Relaxed structures: Zr4PdAu

In Zr4PdAu, a fraction x of the Zr atoms was replaced by Ti. Every composition used one cell of 12 atoms with 8 of these sites, and the atoms and the lattice relaxed.

Zr4PdAu (P4/mmm), relaxed in r2SCAN (our DFT code):
{"group": "P4/mmm", "cell": {"a": 3.308, "c": 11.281}, "sites": [["Au", "1d", 0.5, 0.5, 0.5], ["Pd", "1a", 0, 0, 0], ["Zr", "2g", 0, 0, 0.3357], ["Zr", "2h", 0.5, 0.5, 0.152]]}

Zr4PdAu (P4/mmm), relaxed in PBEsol (our DFT code):
{"group": "P4/mmm", "cell": {"a": 3.286, "c": 11.09}, "sites": [["Au", "1d", 0.5, 0.5, 0.5], ["Pd", "1a", 0, 0, 0], ["Zr", "2g", 0, 0, 0.3359], ["Zr", "2h", 0.5, 0.5, 0.1518]]}

Zr4PdAu (P4/mmm), relaxed in rMS-RPBEl (VASP):
{"group": "P4/mmm", "cell": {"a": 3.316, "c": 11.224}, "sites": [["Au", "1d", 0.5, 0.5, 0.5], ["Pd", "1a", 0, 0, 0], ["Zr", "2g", 0, 0, 0.3367], ["Zr", "2h", 0.5, 0.5, 0.152]]}

Zr4PdAu (P4/mmm), relaxed in r2SCAN+SOC (our DFT code):
{"group": "P4/mmm", "cell": {"a": 3.311, "c": 11.246}, "sites": [["Au", "1d", 0.5, 0.5, 0.5], ["Pd", "1a", 0, 0, 0], ["Zr", "2g", 0, 0, 0.3364], ["Zr", "2h", 0.5, 0.5, 0.1523]]}

Zr4PdAu (P4/mmm), relaxed in HISS (our DFT code):
{"group": "P4/mmm", "cell": {"a": 3.294, "c": 11.378}, "sites": [["Au", "1d", 0.5, 0.5, 0.5], ["Pd", "1a", 0, 0, 0], ["Zr", "2g", 0, 0, 0.3347], ["Zr", "2h", 0.5, 0.5, 0.1531]]}

Zr4PdAu (P4/mmm), relaxed in HSE06 (our DFT code):
{"group": "P4/mmm", "cell": {"a": 3.295, "c": 11.348}, "sites": [["Au", "1d", 0.5, 0.5, 0.5], ["Pd", "1a", 0, 0, 0], ["Zr", "2g", 0, 0, 0.3346], ["Zr", "2h", 0.5, 0.5, 0.1528]]}

Zr5Ti3Pd2Au2 (Imm2), relaxed in PBEsol (our DFT code):
{"group": "Imm2", "cell": {"a": 4.512, "b": 4.526, "c": 21.841}, "sites": [["Au", "2b", 0, 0.5, 0.2485], ["Au", "2b", 0, 0.5, 0.7469], ["Pd", "2a", 0, 0, 0.0052], ["Pd", "2a", 0, 0, 0.5057], ["Ti", "2a", 0, 0, 0.1634], ["Ti", "2a", 0, 0, 0.8322], ["Ti", "2b", 0, 0.5, 0.0798], ["Zr", "2a", 0, 0, 0.3284], ["Zr", "2a", 0, 0, 0.6671], ["Zr", "2b", 0, 0.5, 0.4219], ["Zr", "2b", 0, 0.5, 0.5778], ["Zr", "2b", 0, 0.5, 0.923]]}

Zr5Ti3Pd2Au2 (Imm2), relaxed in r2SCAN+SOC (our DFT code):
{"group": "Imm2", "cell": {"a": 4.539, "b": 4.559, "c": 22.137}, "sites": [["Au", "2b", 0, 0.5, 0.249], ["Au", "2b", 0, 0.5, 0.7464], ["Pd", "2a", 0, 0, 0.0051], ["Pd", "2a", 0, 0, 0.5059], ["Ti", "2a", 0, 0, 0.1635], ["Ti", "2a", 0, 0, 0.8321], ["Ti", "2b", 0, 0.5, 0.0803], ["Zr", "2a", 0, 0, 0.3277], ["Zr", "2a", 0, 0, 0.6677], ["Zr", "2b", 0, 0.5, 0.4215], ["Zr", "2b", 0, 0.5, 0.5779], ["Zr", "2b", 0, 0.5, 0.9229]]}

Zr5Ti3Pd2Au2 (Imm2), relaxed in HSE06 (our DFT code):
{"group": "Imm2", "cell": {"a": 4.513, "b": 4.513, "c": 22.473}, "sites": [["Au", "2b", 0, 0.5, 0.2518], ["Au", "2b", 0, 0.5, 0.7519], ["Pd", "2a", 0, 0, 0.4945], ["Pd", "2a", 0, 0, 0.9944], ["Ti", "2a", 0, 0, 0.1666], ["Ti", "2a", 0, 0, 0.838], ["Ti", "2b", 0, 0.5, 0.4192], ["Zr", "2a", 0, 0, 0.333], ["Zr", "2a", 0, 0, 0.6716], ["Zr", "2b", 0, 0.5, 0.0788], ["Zr", "2b", 0, 0.5, 0.5777], ["Zr", "2b", 0, 0.5, 0.9225]]}

Zr2Ti2PdAu (I-4m2), relaxed in PBEsol (our DFT code):
{"group": "I-4m2", "cell": {"a": 4.492, "c": 21.551}, "sites": [["Au", "2c", 0, 0.5, 0.25], ["Au", "2d", 0, 0.5, 0.75], ["Pd", "2a", 0, 0, 0], ["Pd", "2b", 0, 0, 0.5], ["Ti", "4e", 0, 0, 0.1635], ["Ti", "4f", 0, 0.5, 0.5791], ["Zr", "4e", 0, 0, 0.3326], ["Zr", "4f", 0, 0.5, 0.0755]]}

Zr2Ti2PdAu (I-4m2), relaxed in rMS-RPBEl (VASP):
{"group": "I-4m2", "cell": {"a": 4.528, "c": 21.843}, "sites": [["Au", "2c", 0, 0.5, 0.25], ["Au", "2d", 0, 0.5, 0.75], ["Pd", "2a", 0, 0, 0], ["Pd", "2b", 0, 0, 0.5], ["Ti", "4e", 0, 0, 0.164], ["Ti", "4f", 0, 0.5, 0.5793], ["Zr", "4e", 0, 0, 0.3318], ["Zr", "4f", 0, 0.5, 0.0755]]}

Zr2Ti2PdAu (I-4m2), relaxed in r2SCAN+SOC (our DFT code):
{"group": "I-4m2", "cell": {"a": 4.522, "c": 21.823}, "sites": [["Au", "2c", 0, 0.5, 0.25], ["Au", "2d", 0, 0.5, 0.75], ["Pd", "2a", 0, 0, 0], ["Pd", "2b", 0, 0, 0.5], ["Ti", "4e", 0, 0, 0.1636], ["Ti", "4f", 0, 0.5, 0.5797], ["Zr", "4e", 0, 0, 0.332], ["Zr", "4f", 0, 0.5, 0.0755]]}

Zr2Ti2PdAu (I-4m2), relaxed in HISS (our DFT code):
{"group": "I-4m2", "cell": {"a": 4.486, "c": 22.139}, "sites": [["Au", "2c", 0, 0.5, 0.25], ["Au", "2d", 0, 0.5, 0.75], ["Pd", "2a", 0, 0, 0], ["Pd", "2b", 0, 0, 0.5], ["Ti", "4e", 0, 0, 0.1618], ["Ti", "4f", 0, 0.5, 0.5809], ["Zr", "4e", 0, 0, 0.3323], ["Zr", "4f", 0, 0.5, 0.075]]}

Zr2Ti2PdAu (I-4m2), relaxed in HSE06 (our DFT code):
{"group": "I-4m2", "cell": {"a": 4.494, "c": 22.069}, "sites": [["Au", "2c", 0, 0.5, 0.25], ["Au", "2d", 0, 0.5, 0.75], ["Pd", "2a", 0, 0, 0], ["Pd", "2b", 0, 0, 0.5], ["Ti", "4e", 0, 0, 0.162], ["Ti", "4f", 0, 0.5, 0.5802], ["Zr", "4e", 0, 0, 0.3326], ["Zr", "4f", 0, 0.5, 0.0753]]}

ZrTi3PdAu (I4/mmm), relaxed in PBEsol (our DFT code):
{"group": "I4/mmm", "cell": {"a": 4.487, "c": 20.314}, "sites": [["Au", "2a", 0, 0, 0], ["Au", "2b", 0, 0, 0.5], ["Pd", "4d", 0, 0.5, 0.25], ["Ti", "4e", 0, 0, 0.3345], ["Ti", "8g", 0, 0.5, 0.0814], ["Zr", "4e", 0, 0, 0.1698]]}

ZrTi3PdAu (I4/mmm), relaxed in r2SCAN+SOC (our DFT code):
{"group": "I4/mmm", "cell": {"a": 4.505, "c": 20.645}, "sites": [["Au", "2a", 0, 0, 0], ["Au", "2b", 0, 0, 0.5], ["Pd", "4d", 0, 0.5, 0.25], ["Ti", "4e", 0, 0, 0.3351], ["Ti", "8g", 0, 0.5, 0.0809], ["Zr", "4e", 0, 0, 0.1697]]}

ZrTi3PdAu (I4/mmm), relaxed in HSE06 (our DFT code) (doubtful: it relaxed to a cell whose proportions differ from the given one's by over 8%):
{"group": "I4/mmm", "cell": {"a": 4.283, "c": 22.879}, "sites": [["Au", "2a", 0, 0, 0], ["Au", "2b", 0, 0, 0.5], ["Pd", "4d", 0, 0.5, 0.25], ["Ti", "4e", 0, 0, 0.3363], ["Ti", "8g", 0, 0.5, 0.0824], ["Zr", "4e", 0, 0, 0.1693]]}

Ti4PdAu (P4/mmm), relaxed in r2SCAN (our DFT code):
{"group": "P4/mmm", "cell": {"a": 3.066, "c": 10.518}, "sites": [["Au", "1d", 0.5, 0.5, 0.5], ["Pd", "1a", 0, 0, 0], ["Ti", "2g", 0, 0, 0.3261], ["Ti", "2h", 0.5, 0.5, 0.158]]}

Ti4PdAu (P4/mmm), relaxed in PBEsol (our DFT code):
{"group": "P4/mmm", "cell": {"a": 3.053, "c": 10.354}, "sites": [["Au", "1d", 0.5, 0.5, 0.5], ["Pd", "1a", 0, 0, 0], ["Ti", "2g", 0, 0, 0.3259], ["Ti", "2h", 0.5, 0.5, 0.1581]]}

Ti4PdAu (P4/mmm), relaxed in rMS-RPBEl (VASP):
{"group": "P4/mmm", "cell": {"a": 3.075, "c": 10.53}, "sites": [["Au", "1d", 0.5, 0.5, 0.5], ["Pd", "1a", 0, 0, 0], ["Ti", "2g", 0, 0, 0.3281], ["Ti", "2h", 0.5, 0.5, 0.1582]]}

Ti4PdAu (P4/mmm), relaxed in r2SCAN+SOC (our DFT code):
{"group": "P4/mmm", "cell": {"a": 3.07, "c": 10.465}, "sites": [["Au", "1d", 0.5, 0.5, 0.5], ["Pd", "1a", 0, 0, 0], ["Ti", "2g", 0, 0, 0.3271], ["Ti", "2h", 0.5, 0.5, 0.1585]]}

Ti4PdAu (P4/mmm), relaxed in HISS (our DFT code):
{"group": "P4/mmm", "cell": {"a": 3.02, "c": 10.717}, "sites": [["Au", "1d", 0.5, 0.5, 0.5], ["Pd", "1a", 0, 0, 0], ["Ti", "2g", 0, 0, 0.3254], ["Ti", "2h", 0.5, 0.5, 0.1593]]}

Ti4PdAu (P4/mmm), relaxed in HSE06 (our DFT code):
{"group": "P4/mmm", "cell": {"a": 3.038, "c": 10.664}, "sites": [["Au", "1d", 0.5, 0.5, 0.5], ["Pd", "1a", 0, 0, 0], ["Ti", "2g", 0, 0, 0.3251], ["Ti", "2h", 0.5, 0.5, 0.1586]]}
